Crystal record: Mg4Zn3O7 (I4/mmm)

The starting structure is that of MgO (Fm-3m), with 3/7 of the Mg replaced by Zn in one ordered arrangement.

How was it computed?
The geometry is from r2SCAN (VASP, 520 eV cutoff) under symmetry constraints. Single-point runs followed with the hybrid HSE06 (VASP).

Computing times, on virtual CPUs of a shared Intel Xeon server
Method | k-points | One run
r2SCAN (VASP) | 10×10×10 | 3.1 min on 12 CPUs
r2SCAN+D3(BJ) (VASP) | 10×10×10 | 24 min on 2 CPUs
OFR2 (VASP) | 10×10×10 | 3.4 min on 4 CPUs
HSE06 (VASP) | 6×6×6 | 1.9 h on 16 CPUs
One run is the wall time to compute the 14-atom cell from scratch, at fixed geometry with those k-points, plus any analysis of its bands, orbitals and charges, which differs between methods.

For the thermal conductivity, force constants were fitted to randomly displaced supercells, with k-meshes of their own, for the phonons' Boltzmann equation with three-phonon, four-phonon and isotope scattering. The crystal is perfect, ordered and at its 0 K volume, and conduction and scattering by electrons are left out. With r2SCAN or PBEsol, half of about 90 measured crystals came within a fifth and nine in ten within a factor of 2, not counting the softest and most anharmonic, for which no value is given. Heat that tunnels between modes is added, by Wigner's formula. Where no program gave Born charges under r2SCAN, PBEsol's were used, which in eleven tests changed a value by up to 4%. A random alloy can conduct several times less than an ordered one, and tens of times less if its masses differ widely. A learned potential lacks long-range dipole forces, and is typically 10 to 25% from DFT.

What does the calculation predict?
Property | r2SCAN | HSE06
Band gap (eV) | 2.53 | 3.67
Formation energy (eV/atom) | −2.404 | n/a
Volume per atom (Å³) | 9.48 | n/a
Mean lattice thermal conductivity at 300 K (W/(m K)) | 11.71 | n/a

In r2SCAN the gap is indirect; the valence edge is mainly O p and Zn d; the conduction edge is mainly Zn s and O s.

What has been measured?
The measured band gap is 5.242 eV at 0 K (Zhou et al., 2008; on samples of about this composition whose sites are disordered), while HSE06 gives 3.67 eV.

What is known of its stability?
At 0 K, PBEsol in the program VASP finds no imaginary vibration at the zone centre.

Where are the atoms?
data_Mg4Zn3O7
_symmetry_space_group_name_H-M 'I4/mmm'
_symmetry_Int_Tables_number 139
_cell_length_a 2.99
_cell_length_b 2.99
_cell_length_c 29.692
_cell_angle_alpha 90
_cell_angle_beta 90
_cell_angle_gamma 90
loop_
_atom_site_label
_atom_site_fract_x
_atom_site_fract_y
_atom_site_fract_z
O1 0 0 0.2148
O2 0 0 0.3552
O3 0 0 0.0731
O4 0 0 0.5
Mg1 0 0 0.144
Mg2 0 0 0.285
Zn1 0 0 0.4273
Zn2 0 0 0